Trigonal RbNbI6 from first principles

This crystal was built from RbNbCl6 (R-3) by replacing Cl by I.

Method
The geometry is from PBEsol (VASP, 450 eV cutoff) under symmetry constraints. Single-point runs followed with the hybrid HSE06 (VASP). Values from the machine-learned potential PET-OMAD-S and r2SCAN (GPAW) follow a separate relaxation.

Computing times, on virtual CPUs of a shared AMD EPYC server
Method | k-points | One run
PBEsol (VASP) | 4×4×4 | not given
r2SCAN (GPAW) | 4×4×4 | 2 min on 4 CPUs
TASK (GPAW) | 4×4×4 | 95 s on 2 CPUs
HSE06 (VASP) | 3×3×3 | not given
sX-LDA (VASP) | 3×3×3 | not given
PET-OMAD-S | n/a | under 1 s on 1 CPU
One run is the wall time to compute the 8-atom cell from scratch, at fixed geometry with those k-points, plus any analysis of its bands, orbitals and charges, which differs between methods. Semilocal runs correct the energies, forces and stresses of HSE06 (VASP) and sX-LDA (VASP) for a coarse k-mesh, and a single run's time leaves them out.

Spin-orbit coupling is left out of the properties listed below, though the crystal holds I. The formation energy's elemental references include the I2 molecule. The HSE06 k-mesh is coarse, which can put its gap about 0.05 eV off.

Structure
The crystal is trigonal (R-3). Its primitive cell in extended XYZ format, in Å:
8
Lattice="5.3319 3.0784 3.1483 -5.3319 3.0784 3.1483 0 -6.1567 3.1483" pbc="T T T"
I -1.449 1.712 3.14
I 1.449 -1.712 6.305
I 2.207 0.399 3.14
I -2.207 -0.399 6.305
I -0.758 -2.111 3.14
I 0.758 2.111 6.305
Rb 0 0 0
Nb 0 0 4.723

Nb has 6 I at 2.75 Å.

Stability
At 0 K, PBEsol finds no imaginary vibration at the zone centre.

Properties
Band gap (eV): PBEsol gives 0.57, HSE06 gives 1.23, r2SCAN gives 0.97
Formation energy (eV/atom): PBEsol gives −0.907, PET-OMAD-S gives −0.854, r2SCAN gives −1.018
Volume per atom (Å³): PBEsol gives 38.76, PET-OMAD-S gives 38.52, r2SCAN gives 42.61
Bulk modulus (GPa): PBEsol gives 11, PET-OMAD-S gives 10, r2SCAN gives 9
Shear modulus (GPa): PBEsol gives 4, PET-OMAD-S gives 4, r2SCAN gives 4
Debye temperature from elasticity (K): PBEsol gives 90, PET-OMAD-S gives 83, r2SCAN gives 88

In PBEsol the gap is indirect; the valence edge is mainly I p; the conduction edge is mainly Nb d.